Relaxed structures: V3MoO6

In V3MoO6, every V atom was replaced by Nb or Ta. Each began in the structure of V3MoO6, and the atoms and the lattice relaxed within its symmetry.

V3MoO6 (R3), spin-polarized, relaxed in r2SCAN+D3(BJ) (doubtful):
{"group": "R3", "cell": {"a": 4.941, "c": 14.334}, "sites": [["Mo", "3a", 0, 0, 0.307], ["O", "9b", 0.0003, 0.6733, 0.402], ["O", "9b", 0.0283, 0.3497, 0.5636], ["V", "3a", 0, 0, 0.4916], ["V", "3a", 0, 0, 0.805], ["V", "3a", 0, 0, 0.9926]]}

Nb3MoO6 (R3), unstable to distortion according to a learned potential, relaxed in r2SCAN+D3(BJ):
{"group": "R3", "cell": {"a": 4.863, "c": 16.399}, "sites": [["Mo", "3a", 0, 0, 0.3131], ["Nb", "3a", 0, 0, 0.4866], ["Nb", "3a", 0, 0, 0.8118], ["Nb", "3a", 0, 0, 0.9866], ["O", "9b", 0.0025, 0.3388, 0.5651], ["O", "9b", 0.0052, 0.6668, 0.0666]]}

Ta3MoO6 (R3), unstable to distortion according to a learned potential, relaxed in r2SCAN+D3(BJ):
{"group": "R3", "cell": {"a": 4.828, "c": 16.61}, "sites": [["Mo", "3a", 0, 0, 0.6867], ["O", "9b", 0.0007, 0.6622, 0.2656], ["O", "9b", 0.0009, 0.3249, 0.1026], ["Ta", "3a", 0, 0, 0.0136], ["Ta", "3a", 0, 0, 0.1884], ["Ta", "3a", 0, 0, 0.5139]]}

Ta3MoO6 (R3), held on the lattice of V3MoO6, relaxed in r2SCAN:
{"group": "R3", "cell": {"a": 4.966, "c": 14.349}, "sites": [["Mo", "3a", 0, 0, 0.687], ["O", "9b", 0.0011, 0.6491, 0.6003], ["O", "9b", 0.0039, 0.3431, 0.1011], ["Ta", "3a", 0, 0, 0.0123], ["Ta", "3a", 0, 0, 0.1893], ["Ta", "3a", 0, 0, 0.5142]]}

Ta3MoO6 (R3), held on the lattice of V3MoO6, relaxed in PBEsol:
{"group": "R3", "cell": {"a": 4.75, "c": 14.802}, "sites": [["Mo", "3a", 0, 0, 0.3139], ["O", "9b", 0.0008, 0.6542, 0.3993], ["O", "9b", 0.0016, 0.3456, 0.8991], ["Ta", "3a", 0, 0, 0.4853], ["Ta", "3a", 0, 0, 0.8126], ["Ta", "3a", 0, 0, 0.9863]]}

Ta3MoO6 (R3), held on the lattice of V3MoO6, relaxed in r2SCAN+D3(BJ):
{"group": "R3", "cell": {"a": 4.941, "c": 14.333}, "sites": [["Mo", "3a", 0, 0, 0.3131], ["O", "9b", 0.0103, 0.3366, 0.2323], ["O", "9b", 0.0186, 0.6843, 0.733], ["Ta", "3a", 0, 0, 0.4858], ["Ta", "3a", 0, 0, 0.8109], ["Ta", "3a", 0, 0, 0.9876]]}
